Relaxed structures: Ge3Si3N8

In Ge3Si3N8, one Ge atom in 6 (site 1 of 3) was replaced by B, Al or Sb. All runs used one cell of 28 atoms, in which the atoms and the lattice relaxed.

Ge3Si3N8 (Cc), relaxed in PBE:
{"group": "Cc", "cell": {"a": 8.079, "b": 13.933, "c": 5.825, "beta": 90.63}, "sites": [["Ge", "4a", 0.1695, 0.0814, 0.0079], ["Ge", "4a", 0.2882, 0.4583, 0.5158], ["Ge", "4a", 0.3305, 0.2431, 0.3072], ["N", "4a", 0.0091, 0.3387, 0.8538], ["N", "4a", 0.1475, 0.1647, 0.7598], ["N", "4a", 0.1586, 0.1557, 0.2728], ["N", "4a", 0.1716, 0.4955, 0.2617], ["N", "4a", 0.288, 0.3261, 0.5473], ["N", "4a", 0.3506, 0.305, 0.0217], ["N", "4a", 0.3743, 0.0199, 0.0317], ["N", "4a", 0.4998, 0.4918, 0.0097], ["Si", "4a", 0.0377, 0.1309, 0.5086], ["Si", "4a", 0.2019, 0.2859, 0.8039], ["Si", "4a", 0.4728, 0.0392, 0.302]]}

B substituting for Ge (site 1 of 3) in Ge3Si3N8 (Cc), 1 in 6, spin-polarized, relaxed in PBE:
28
Lattice="0.045 -0.0043 5.7269 3.9882 -6.9118 0.036 3.9581 6.8944 0.026" pbc="T T T"
Si 3.635 -5.176 0.084
B 6.58 -1.138 0.14
Ge 1.593 -0.603 0.093
N 7.766 -0.044 0.124
N 5.161 -4.303 0.182
N 5.141 -0.394 0.185
N 1.704 -2.416 0.278
N 2.758 -4.656 1.493
N 6.682 -2.001 1.517
N 2.655 0.058 1.455
Si 4.265 -0.586 1.708
Ge 5.386 -3.321 1.757
Si 2.362 -2.976 1.766
N 3.913 -2.254 2.078
N 0.071 -0.057 2.918
Ge 1.795 0.633 2.943
Ge 6.604 1.107 2.947
N 5.111 4.19 3.021
Si 3.627 5.134 2.965
N 4.987 0.249 3.071
N 1.81 2.47 3.127
N 2.779 -4.74 4.42
N 2.642 -0.107 4.384
N 2.824 4.743 4.537
Si 4.268 0.463 4.667
Si 2.415 3.019 4.67
Ge 5.334 3.338 4.664
N 3.936 2.18 4.982

Al substituting for Ge (site 1 of 3) in Ge3Si3N8 (Cc), 1 in 6, spin-polarized, relaxed in PBE:
28
Lattice="0.0299 -0.0013 5.8004 4.049 -6.9836 0.022 4.061 6.9905 0.019" pbc="T T T"
N 4.051 -6.867 0.081
Si 3.77 -5.151 0.073
Al 6.716 -1.135 0.07
Ge 1.702 -0.587 0.101
N 5.271 -4.237 0.155
N 5.057 -0.269 0.201
N 1.741 -2.433 0.279
N 2.877 -4.684 1.528
N 2.651 0.048 1.542
N 6.843 -2.17 1.616
Si 4.282 -0.531 1.747
Ge 5.469 -3.372 1.814
Si 2.441 -2.992 1.778
N 4 -2.242 2.067
Ge 1.727 0.595 3.004
Ge 6.73 1.14 2.979
Si 3.759 5.118 2.973
N 4.067 6.869 2.983
N 5.072 0.293 3.102
N 5.304 4.263 3.052
N 1.723 2.429 3.188
N 2.675 -0.058 4.434
N 2.904 4.677 4.42
N 6.851 2.175 4.521
Si 4.289 0.539 4.686
Si 2.447 3.019 4.672
Ge 5.456 3.394 4.714
N 4.005 2.252 4.964

Sb substituting for Ge (site 1 of 3) in Ge3Si3N8 (Cc), 1 in 6, spin-polarized, relaxed in PBE:
28
Lattice="0.0001 0.066 5.8338 4.1276 -7.0707 -0.0796 4.1063 7.0588 0.0788" pbc="T T T"
Si 3.878 -5.158 0.019
N 5.363 -4.217 0.037
Ge 1.8 -0.596 0.122
N 1.793 -2.466 0.224
N 0.17 0.243 0.207
N 4.95 -0.2 0.285
N 2.959 -4.722 1.487
N 2.655 -0.014 1.634
N 2.836 4.862 1.557
Ge 5.548 -3.399 1.73
Si 2.51 -3.024 1.738
Si 4.283 -0.548 1.858
N 4.078 -2.284 2.064
Si 3.843 5.181 2.925
Ge 1.663 0.599 3.025
Ge 6.82 1.15 3.014
N 5.388 4.323 3.051
N 4.059 6.923 3.127
N 5.125 0.309 3.172
N 1.708 2.441 3.184
N 2.939 4.627 4.29
N 2.67 0.044 4.467
N 6.907 2.205 4.574
Si 4.271 0.647 4.714
Si 2.453 3.018 4.665
Ge 5.517 3.467 4.74
N 4.039 2.342 4.985
Sb 6.796 -0.959 5.638
